Relaxed structures: Ga3SeS2

In a sheet of Ga3SeS2, one Ga atom in 18 (site 4 of 6) was replaced by Cd or Pb. All runs used one cell of 36 atoms, in which the atoms and the in-plane lattice relaxed.

A sheet of Ga3SeS2, relaxed in r2SCAN:
36
Lattice="8.2986 7.1954 0 -10.3784 3.5956 0 0 0 17.7583" pbc="T T F"
S -1.383 1.599 6.529
S -2.076 5.196 6.529
S -2.769 8.793 6.529
S -4.847 2.796 6.553
S -8.297 3.997 6.562
S 1.388 3.998 6.562
S -5.541 6.393 6.553
S 4.144 6.395 6.553
S 0.695 7.595 6.562
Ga -3.454 1.2 7.576
Ga -6.917 2.397 7.602
Ga -0.698 3.596 7.572
Ga -4.147 4.797 7.576
Ga -7.61 5.994 7.602
Ga 2.075 5.996 7.602
Ga -1.391 7.193 7.572
Ga 8.294 7.195 7.572
Ga -4.841 8.394 7.576
Ga -3.428 1.205 10.01
Ga -6.918 2.397 10.04
Ga 2.767 2.399 10.04
Ga -0.729 3.59 10.006
Ga -4.122 4.802 10.01
Ga 2.074 5.996 10.04
Ga -1.422 7.187 10.006
Ga 8.263 7.188 10.006
Ga -4.815 8.398 10.01
S -2.769 3.197 11.047
S -3.462 6.794 11.047
S 6.223 6.795 11.047
Se 0.657 1.992 11.215
Se -6.197 4.401 11.231
Se 3.488 4.403 11.231
Se -0.036 5.589 11.215
Se 2.795 8 11.231
Se -0.73 9.186 11.215

A sheet of Ga3SeS2, relaxed in PBEsol:
36
Lattice="8.2433 7.1474 0 -10.3093 3.5715 0 0 0 17.7583" pbc="T T F"
S -1.374 1.588 6.514
S -4.815 2.778 6.538
S -8.242 3.97 6.547
S 1.379 3.972 6.547
S -2.062 5.161 6.514
S -5.504 6.351 6.538
S 4.117 6.352 6.538
S 0.69 7.544 6.547
S -2.751 8.734 6.514
Ga -3.431 1.192 7.58
Ga -6.871 2.381 7.604
Ga -0.693 3.572 7.574
Ga -4.119 4.765 7.58
Ga -7.559 5.954 7.604
Ga 2.061 5.956 7.604
Ga -1.382 7.145 7.574
Ga 8.239 7.147 7.574
Ga -4.808 8.338 7.58
Ga -3.405 1.196 10.008
Ga -6.873 2.381 10.036
Ga 2.748 2.383 10.036
Ga -0.724 3.566 10.002
Ga -4.094 4.769 10.008
Ga 2.059 5.955 10.036
Ga -1.412 7.139 10.002
Ga 8.208 7.141 10.002
Ga -4.783 8.342 10.008
S -2.75 3.176 11.063
S -3.439 6.749 11.063
S 6.182 6.75 11.063
Se 0.653 1.979 11.231
Se -6.157 4.372 11.246
Se 3.464 4.373 11.246
Se -0.036 5.552 11.231
Se 2.775 7.946 11.246
Se -0.724 9.125 11.231

Cd substituting for Ga (site 4 of 6) in a sheet of Ga3SeS2, 1 in 18, spin-polarized, relaxed in r2SCAN:
36
Lattice="8.3671 7.2621 0 -10.4669 3.6321 0 0 0 17.7583" pbc="T T F"
S -1.39 1.607 6.528
S -2.056 5.253 6.544
S 4.173 6.454 6.54
S -2.793 8.886 6.528
S -4.899 2.79 6.563
S -8.372 4.036 6.569
S 1.401 4.031 6.565
S -5.611 6.484 6.563
S 0.699 7.673 6.565
Ga -4.183 4.843 7.381
Ga 2.765 2.412 7.621
Ga -0.683 3.601 7.584
Ga 5.59 4.877 7.582
Ga 2.089 6.052 7.596
Ga -1.396 7.297 7.584
Ga 8.363 7.261 7.579
Ga 4.903 8.444 7.582
Ga 1.363 9.683 7.621
Ga -3.434 1.193 10.014
Ga -0.731 3.59 10.014
Ga 2.081 6.051 10.032
Ga -1.444 7.289 10.014
Ga 8.335 7.256 10.021
Ga -4.844 8.511 10.014
Ga -6.99 2.435 10.059
Cd -4.154 4.849 10.07
Ga -7.684 6.036 10.059
S 6.278 6.859 11.038
S -2.698 3.089 11.072
S -3.456 7.023 11.072
Se 0.669 2.012 11.206
Se 3.515 4.447 11.192
Se -0.055 5.639 11.172
Se 2.816 8.072 11.192
Se -0.731 9.275 11.206
Se -6.394 4.417 11.287

Cd substituting for Ga (site 4 of 6) in a sheet of Ga3SeS2, 1 in 18, spin-polarized, relaxed in PBEsol:
36
Lattice="8.3118 7.214 0 -10.3976 3.6079 0 0 0 17.7583" pbc="T T F"
S -1.38 1.595 6.516
S 1.395 4.004 6.543
S -2.043 5.218 6.546
S 4.145 6.411 6.515
S 0.697 7.623 6.543
S -2.774 8.829 6.516
S -4.866 2.773 6.56
S -8.317 4.009 6.555
S -5.573 6.439 6.56
Ga -4.157 4.811 7.435
Ga 2.746 2.397 7.622
Ga -0.674 3.577 7.583
Ga 5.55 4.847 7.58
Ga 2.077 6.012 7.59
Ga 8.308 7.213 7.585
Ga -1.382 7.25 7.583
Ga 4.868 8.385 7.58
Ga 1.355 9.617 7.622
Ga -0.719 3.566 10.006
Ga 5.581 4.852 10.007
Ga 2.067 6.01 10.02
Ga -1.428 7.244 10.006
Ga 8.281 7.208 10.022
Ga 4.899 8.391 10.007
Ga -6.947 2.417 10.053
Cd -4.132 4.816 10.077
Ga -7.637 5.996 10.053
S -2.683 3.071 11.07
S 6.236 6.814 11.059
S -3.435 6.974 11.07
Se 0.664 1.999 11.228
Se 3.49 4.419 11.204
Se -0.053 5.602 11.181
Se 2.797 8.017 11.204
Se -0.727 9.213 11.228
Se -6.354 4.387 11.301

Pb substituting for Ga (site 4 of 6) in a sheet of Ga3SeS2, 1 in 18, relaxed in r2SCAN:
36
Lattice="8.3116 7.2869 0 -10.4245 3.6757 0 0 0 17.7583" pbc="T T F"
S -4.901 2.737 6.414
S -5.645 6.6 6.414
S -1.397 1.621 6.537
S -2.067 5.287 6.508
S -2.807 8.938 6.537
S 1.345 4.048 6.624
S -8.329 4.08 6.561
S 4.124 6.48 6.593
S 0.641 7.704 6.624
Ga -4.272 4.862 7.24
Ga -3.482 1.227 7.566
Ga -6.938 2.455 7.58
Ga -0.755 3.633 7.608
Ga 5.535 4.853 7.566
Ga -7.641 6.104 7.58
Ga 2.037 6.077 7.628
Ga -1.464 7.309 7.608
Ga 8.308 7.286 7.563
Ga -6.899 2.482 10.024
Pb -3.942 4.925 10.032
Ga 5.575 4.894 10.012
Ga -7.595 6.094 10.024
Ga 8.291 7.283 9.993
Ga 4.881 8.491 10.012
Ga -0.751 3.579 10.059
Ga 2.022 6.075 10.057
Ga -1.48 7.36 10.059
S 6.23 6.886 11.001
Se 0.72 2.005 11.174
Se 3.472 4.468 11.201
Se -0.117 5.662 11.204
Se 2.771 8.105 11.201
Se -0.699 9.369 11.174
S -2.627 2.949 11.268
Se -6.298 4.471 11.312
S -3.455 7.248 11.268

Pb substituting for Ga (site 4 of 6) in a sheet of Ga3SeS2, 1 in 18, relaxed in PBEsol:
36
Lattice="8.2489 7.2363 0 -10.3476 3.652 0 0 0 17.7583" pbc="T T F"
S -4.865 2.715 6.402
S -5.606 6.56 6.402
S -1.387 1.61 6.523
S -8.268 4.053 6.547
S -2.053 5.251 6.497
S -2.788 8.878 6.523
S 1.332 4.021 6.609
S 4.089 6.435 6.574
S 0.632 7.651 6.609
Ga -4.247 4.828 7.255
Ga -6.887 2.44 7.582
Ga -0.755 3.609 7.613
Ga 5.491 4.821 7.568
Ga 2.019 6.036 7.63
Ga -7.585 6.064 7.582
Ga 8.243 7.235 7.568
Ga -1.458 7.258 7.613
Ga 4.791 8.454 7.568
Ga -6.842 2.471 10.017
Pb -3.885 4.898 10.027
Ga 5.526 4.862 10.005
Ga -7.532 6.052 10.017
Ga 8.226 7.232 9.993
Ga 4.839 8.429 10.005
Ga -0.745 3.554 10.055
Ga 2.002 6.032 10.052
Ga -1.469 7.312 10.055
S 6.18 6.838 11.024
Se 0.72 1.989 11.19
Se 3.443 4.437 11.217
Se -0.121 5.623 11.219
Se 2.747 8.048 11.217
Se -0.691 9.31 11.19
S -2.61 2.924 11.28
Se -6.231 4.446 11.316
S -3.435 7.204 11.28
